Computed properties of Tl2LiIrCl6 (I4/m)

Tl2LiIrCl6 was built from Rb2NaIrCl6 (I4/m) by replacing Na by Li, then replacing Rb by Tl.

PBEsol: plane-wave DFT, gave the structure
HSE06: hybrid DFT, relaxed for itself
PET-MAD-S 1.6: machine-learned potential, relaxed for itself
r2SCAN: meta-GGA DFT, relaxed for itself

Computing times, on virtual CPUs of a shared Intel Xeon server
Method | k-points | One run
PBEsol | 5×5×5 | 60 s on 1 CPU
r2SCAN | 5×5×5 | 95 s on 1 CPU
HSE12s | 3×3×3 | 1.8 min on 1 CPU
HSE06 | 3×3×3 | 2.1 min on 1 CPU
PET-MAD-S 1.6 | n/a | under 1 s on 1 CPU
One run is the wall time to compute the 10-atom cell from scratch, at fixed geometry with those k-points, plus any analysis of its bands, orbitals and charges, which differs between methods. Semilocal runs correct the energies, forces and stresses of HSE12s and HSE06 for a coarse k-mesh, and a single run's time leaves them out.

Spin-orbit coupling is left out of the properties listed below, though the crystal holds Ir and Tl. The HSE06 k-mesh is coarse, which can put its gap about 0.05 eV off.

The crystal is tetragonal (I4/m). Its primitive cell in fractional coordinates:
a, b, c = 6.98, 6.98, 6.98 Å; α, β, γ = 122.66°, 122.66°, 85.44°
Li 0 0 0
Cl 0.2717 0.2717 0
Cl 0.7283 0.7283 0
Cl 0.305 0.2109 0.5159
Cl 0.695 0.7891 0.4841
Cl 0.2109 0.695 0.9058
Cl 0.7891 0.305 0.0942
Tl 0.75 0.25 0.5
Tl 0.25 0.75 0.5
Ir 0.5 0.5 0

Li has 6 Cl at 2.48 to 2.79 Å; Tl has 8 Cl at 3.21 to 3.36 Å; Ir has 6 Cl at 2.34 Å.

Property | PBEsol | HSE06 | PET-MAD-S 1.6 | r2SCAN
Band gap (eV) | 1.40 | 2.93 | n/a | 1.87
Formation energy (eV/atom) | −0.985 | −1.085 | −1.199 | −1.173
Volume per atom (Å³) | 23.00 | 24.46 | 23.90 | 23.85
Bulk modulus (GPa) | 30 | 25 | 28 | 30
Harmonic-mean electron mass (m_e) | 0.771 | n/a | n/a | n/a
Harmonic-mean hole mass (m_e) | 1.55 | 1.57 | n/a | n/a

In PBEsol the gap is indirect; the valence edge is mainly Ir d and Cl p.

At 0 K, PBEsol finds it unstable, with imaginary vibration at the zone centre (down to 88i cm⁻¹).